Relaxed structures: C

A uniaxial stress strained pure C along [11-20]. Positive strain is tensile. The atoms and the rest of the lattice relaxed, so that the only stress is the imposed one.

C (R-3m), relaxed in rVV10 (our DFT code):
{"group": "R-3m", "cell": {"a": 2.47, "c": 20.621}, "sites": [["C", "6c", 0, 0, 0.0818], ["C", "6c", 0, 0, 0.2515]]}

C (R-3m), relaxed in PBE+rVV10L (VASP):
{"group": "R-3m", "cell": {"a": 2.467, "c": 21.357}, "sites": [["C", "6c", 0, 0, 0.0817], ["C", "6c", 0, 0, 0.2516]]}

C (R-3m), -1% uniaxial strain along [11-20], relaxed in rVV10 (our DFT code):
{"group": "C2/m", "cell": {"a": 4.286, "b": 2.445, "c": 7.014, "beta": 101.55}, "sites": [["C", "4i", 0.0819, 0, 0.2455], ["C", "4i", 0.2492, 0.5, 0.2456]]}

C (R-3m), -0.5% uniaxial strain along [11-20], relaxed in rVV10 (our DFT code):
{"group": "C2/m", "cell": {"a": 4.282, "b": 2.458, "c": 7.019, "beta": 101.65}, "sites": [["C", "4i", 0.0818, 0, 0.2455], ["C", "4i", 0.2488, 0.5, 0.2456]]}

C (R-3m), -0.5% uniaxial strain along [11-20], relaxed in LDA (SIESTA):
{"group": "C2/m", "cell": {"a": 4.289, "b": 2.462, "c": 6.66, "beta": 102.27}, "sites": [["C", "4i", 0.0805, 0, 0.242], ["C", "4i", 0.2476, 0.5, 0.2422]]}

C (R-3m), +0.5% uniaxial strain along [11-20], relaxed in rVV10 (our DFT code):
{"group": "C2/m", "cell": {"a": 4.275, "b": 2.483, "c": 7.029, "beta": 101.77}, "sites": [["C", "4i", 0.0818, 0, 0.2454], ["C", "4i", 0.2482, 0.5, 0.2455]]}

C (R-3m), +0.5% uniaxial strain along [11-20], relaxed in LDA (SIESTA):
{"group": "C2/m", "cell": {"a": 4.281, "b": 2.486, "c": 6.68, "beta": 102.4}, "sites": [["C", "4i", 0.0809, 0, 0.242], ["C", "4i", 0.2472, 0.5, 0.2422]]}

C (R-3m), +1% uniaxial strain along [11-20], relaxed in rVV10 (our DFT code):
{"group": "C2/m", "cell": {"a": 4.271, "b": 2.495, "c": 7.036, "beta": 101.87}, "sites": [["C", "4i", 0.0818, 0, 0.2454], ["C", "4i", 0.248, 0.5, 0.2455]]}

C (R-3m), +1% uniaxial strain along [11-20], relaxed in PBE+rVV10L (VASP):
{"group": "C2/m", "cell": {"a": 4.266, "b": 2.492, "c": 7.269, "beta": 101.51}, "sites": [["C", "4i", 0.0819, 0, 0.2452], ["C", "4i", 0.248, 0.5, 0.2453]]}

C (R-3m), +1% uniaxial strain along [11-20], relaxed in r2SCAN+rVV10 (our DFT code):
{"group": "C2/m", "cell": {"a": 4.246, "b": 2.48, "c": 6.995, "beta": 102.02}, "sites": [["C", "4i", 0.0818, 0, 0.2443], ["C", "4i", 0.2479, 0.5, 0.2444]]}

C (R-3m), +1% uniaxial strain along [11-20], other dimensions held, relaxed in rVV10 (our DFT code) (doubtful):
{"group": "C2/m", "cell": {"a": 4.278, "b": 2.495, "c": 7.026, "beta": 101.71}, "sites": [["C", "4i", 0.0818, 0, 0.2454], ["C", "4i", 0.248, 0.5, 0.2454]]}

C (R-3m), +1% uniaxial strain along [11-20], other dimensions held, relaxed in LDA (SIESTA):
{"group": "C2/m", "cell": {"a": 4.285, "b": 2.499, "c": 6.67, "beta": 102.37}, "sites": [["C", "4i", 0.0806, 0, 0.242], ["C", "4i", 0.2467, 0.5, 0.2422]]}
